Relaxed structures: Si3N4

The amount of Sb in Si3N4 was varied, by putting it in place of one Si atom (4-fold site) in cells of 56 and 14 atoms. In each cell the atoms and the lattice relaxed.

Si3N4 (Fd-3m), relaxed in LDA (Quantum ESPRESSO):
{"group": "Fd-3m", "origin": 2, "cell": {"a": 7.681}, "sites": [["N", "32e", 0.0074, 0.0074, 0.7426], ["Si", "8a", 0.125, 0.125, 0.125], ["Si", "16d", 0, 0, 0.5]]}

Si3N4 (Fd-3m), relaxed in r2SCAN+SOC (VASP):
{"group": "Fd-3m", "origin": 2, "cell": {"a": 7.732}, "sites": [["N", "32e", 0.0074, 0.0074, 0.7426], ["Si", "8a", 0.125, 0.125, 0.125], ["Si", "16d", 0, 0, 0.5]]}

Sb substituting for Si (4-fold site) in Si3N4 (Fd-3m), 16.7% Sb, relaxed in r2SCAN (VASP):
{"group": "F-43m", "cell": {"a": 8.023}, "sites": [["N", "16e", 0.1058, 0.1058, 0.1058], ["N", "16e", 0.1328, 0.1328, 0.6328], ["Sb", "4c", 0.25, 0.25, 0.25], ["Si", "4b", 0, 0, 0.5], ["Si", "16e", 0.124, 0.124, 0.876]]}

Sb substituting for Si (4-fold site) in Si3N4 (Fd-3m), 16.7% Sb, relaxed in PBEsol (GPAW):
{"group": "F-43m", "cell": {"a": 8.024}, "sites": [["N", "16e", 0.1072, 0.1072, 0.1072], ["N", "16e", 0.1328, 0.1328, 0.6328], ["Sb", "4c", 0.25, 0.25, 0.25], ["Si", "4b", 0, 0, 0.5], ["Si", "16e", 0.1251, 0.1251, 0.8749]]}

Sb substituting for Si (4-fold site) in Si3N4 (Fd-3m), 16.7% Sb, relaxed in LDA (Quantum ESPRESSO):
{"group": "F-43m", "cell": {"a": 7.954}, "sites": [["N", "16e", 0.1067, 0.1067, 0.1067], ["N", "16e", 0.1328, 0.1328, 0.6328], ["Sb", "4c", 0.25, 0.25, 0.25], ["Si", "4b", 0, 0, 0.5], ["Si", "16e", 0.125, 0.125, 0.875]]}

Sb substituting for Si (4-fold site) in Si3N4 (Fd-3m), 16.7% Sb, relaxed in r2SCAN+SOC (VASP):
{"group": "F-43m", "cell": {"a": 8.021}, "sites": [["N", "16e", 0.106, 0.106, 0.106], ["N", "16e", 0.1328, 0.1328, 0.6328], ["Sb", "4c", 0.25, 0.25, 0.25], ["Si", "4b", 0, 0, 0.5], ["Si", "16e", 0.1242, 0.1242, 0.8758]]}

Sb substituting for Si (4-fold site) in Si3N4 (Fd-3m), 16.7% Sb, relaxed in HSE06 (VASP):
{"group": "F-43m", "cell": {"a": 7.983}, "sites": [["N", "16e", 0.1066, 0.1066, 0.1066], ["N", "16e", 0.1329, 0.1329, 0.6329], ["Sb", "4c", 0.25, 0.25, 0.25], ["Si", "4b", 0, 0, 0.5], ["Si", "16e", 0.1246, 0.1246, 0.8754]]}

Sb substituting for Si (4-fold site) in Si3N4 (Fd-3m), 16.7% Sb, relaxed in AM05 (SIESTA):
{"group": "F-43m", "cell": {"a": 8.043}, "sites": [["N", "16e", 0.1063, 0.1063, 0.1063], ["N", "16e", 0.1331, 0.1331, 0.6331], ["Sb", "4c", 0.25, 0.25, 0.25], ["Si", "4b", 0, 0, 0.5], ["Si", "16e", 0.1251, 0.1251, 0.8749]]}
